Computed properties of PtCo2NiSi8 (C2/m)

PtCo2NiSi8 was derived from RuCo2NiSi8 (C2/m; itself made from CoSi2 by substitution) by replacing Ru by Pt.

r2SCAN: meta-GGA DFT (VASP), gave the structure
PBEsol: plane-wave DFT (VASP), relaxed for itself
MACE-MPA-0: machine-learned potential, relaxed for itself

Computing times, on virtual CPUs of a shared Intel Xeon server
Method | k-points | One run
r2SCAN (VASP) | 9×9×5 | 4 min on 16 CPUs
PBEsol (VASP) | 9×9×5 | 3.2 min on 4 CPUs
LAK (VASP) | 9×9×5 | 9.6 min on 8 CPUs
MACE-MPA-0 | n/a | under 1 s on 1 CPU
One run is the wall time to compute the 12-atom cell from scratch, at fixed geometry with those k-points, plus any analysis of its bands, orbitals and charges, which differs between methods.

The properties listed below are for a state with no moment on Co or Ni. The density of states is a broadened average over interpolated bands, and can be 20% or more from the value at the Fermi level itself.

Property | r2SCAN | PBEsol | MACE-MPA-0
Formation energy (eV/atom) | −0.429 | −0.553 | −0.447
Volume per atom (Å³) | 13.34 | 13.39 | 13.86
Bulk modulus (GPa) | n/a | n/a | 164
Density of states within 0.4 eV of E_F (states/eV per atom) | 0.18 | 0.21 | n/a

It has no band gap in r2SCAN. The tight-binding model GFN1-xTB disagrees on the volume per atom, giving 14.87 Å³.

At 0 K, MACE-MPA-0 finds no imaginary vibration at the zone centre.

data_PtCo2NiSi8
_symmetry_space_group_name_H-M 'C2/m'
_symmetry_Int_Tables_number 12
_cell_length_a 12.763
_cell_length_b 3.809
_cell_length_c 6.673
_cell_angle_alpha 90
_cell_angle_beta 99.16
_cell_angle_gamma 90
loop_
_atom_site_label
_atom_site_fract_x
_atom_site_fract_y
_atom_site_fract_z
Si1 0.3104 0 0.4365
Si2 0.5734 0 0.2071
Si3 0.1984 0 0.0678
Si4 0.067 0 0.6742
Co1 0.2469 0 0.7447
Ni1 0 0.5 0.5
Pt1 0 0 0